Relaxed structures: Hf3TiN4

In Hf3TiN4, every Hf atom was replaced by Zr or Mo. Each began in the structure of Hf3TiN4, and the atoms and the lattice relaxed within its symmetry.

Hf3TiN4 (Pm-3m), relaxed in vdW-DF-cx (Quantum ESPRESSO):
{"group": "Pm-3m", "cell": {"a": 4.444}, "sites": [["Hf", "3d", 0, 0, 0.5], ["N", "1a", 0, 0, 0], ["N", "3c", 0, 0.5, 0.5], ["Ti", "1b", 0.5, 0.5, 0.5]]}

Hf3TiN4 (Pm-3m), relaxed in PBE (CP2K):
{"group": "Pm-3m", "cell": {"a": 4.472}, "sites": [["Hf", "3d", 0, 0, 0.5], ["N", "1a", 0, 0, 0], ["N", "3c", 0, 0.5, 0.5], ["Ti", "1b", 0.5, 0.5, 0.5]]}

Zr3TiN4 (Pm-3m), relaxed in vdW-DF-cx (Quantum ESPRESSO):
{"group": "Pm-3m", "cell": {"a": 4.495}, "sites": [["N", "1a", 0, 0, 0], ["N", "3c", 0, 0.5, 0.5], ["Ti", "1b", 0.5, 0.5, 0.5], ["Zr", "3d", 0, 0, 0.5]]}

Zr3TiN4 (Pm-3m), relaxed in PBE (CP2K):
{"group": "Pm-3m", "cell": {"a": 4.543}, "sites": [["N", "1a", 0, 0, 0], ["N", "3c", 0, 0.5, 0.5], ["Ti", "1b", 0.5, 0.5, 0.5], ["Zr", "3d", 0, 0, 0.5]]}

Mo3TiN4 (Pm-3m), unstable to distortion according to a learned potential, relaxed in vdW-DF-cx (Quantum ESPRESSO):
{"group": "Pm-3m", "cell": {"a": 4.281}, "sites": [["Mo", "3d", 0, 0, 0.5], ["N", "1a", 0, 0, 0], ["N", "3c", 0, 0.5, 0.5], ["Ti", "1b", 0.5, 0.5, 0.5]]}

Mo3TiN4 (Pm-3m), unstable to distortion according to a learned potential, relaxed in r2SCAN (our DFT code):
{"group": "Pm-3m", "cell": {"a": 4.301}, "sites": [["Mo", "3d", 0, 0, 0.5], ["N", "1a", 0, 0, 0], ["N", "3c", 0, 0.5, 0.5], ["Ti", "1b", 0.5, 0.5, 0.5]]}

Mo3TiN4 (Pm-3m), unstable to distortion according to a learned potential, relaxed in PBE (CP2K):
{"group": "Pm-3m", "cell": {"a": 4.328}, "sites": [["Mo", "3d", 0, 0, 0.5], ["N", "1a", 0, 0, 0], ["N", "3c", 0, 0.5, 0.5], ["Ti", "1b", 0.5, 0.5, 0.5]]}

Mo3TiN4 (Pm-3m), held on the lattice of Hf3TiN4, relaxed in PBEsol (our DFT code):
{"group": "Pm-3m", "cell": {"a": 4.444}, "sites": [["Mo", "3d", 0, 0, 0.5], ["N", "1a", 0, 0, 0], ["N", "3c", 0, 0.5, 0.5], ["Ti", "1b", 0.5, 0.5, 0.5]]}

Mo3TiN4 (Pm-3m), held on the lattice of Hf3TiN4, relaxed in vdW-DF-cx (Quantum ESPRESSO):
{"group": "Pm-3m", "cell": {"a": 4.444}, "sites": [["Mo", "3d", 0, 0, 0.5], ["N", "1a", 0, 0, 0], ["N", "3c", 0, 0.5, 0.5], ["Ti", "1b", 0.5, 0.5, 0.5]]}

Mo3TiN4 (Pm-3m), held on the lattice of Hf3TiN4, relaxed in r2SCAN (our DFT code):
{"group": "Pm-3m", "cell": {"a": 4.469}, "sites": [["Mo", "3d", 0, 0, 0.5], ["N", "1a", 0, 0, 0], ["N", "3c", 0, 0.5, 0.5], ["Ti", "1b", 0.5, 0.5, 0.5]]}

Mo3TiN4 (Pm-3m), held on the lattice of Hf3TiN4, relaxed in PBE (CP2K):
{"group": "Pm-3m", "cell": {"a": 4.472}, "sites": [["Mo", "3d", 0, 0, 0.5], ["N", "1a", 0, 0, 0], ["N", "3c", 0, 0.5, 0.5], ["Ti", "1b", 0.5, 0.5, 0.5]]}
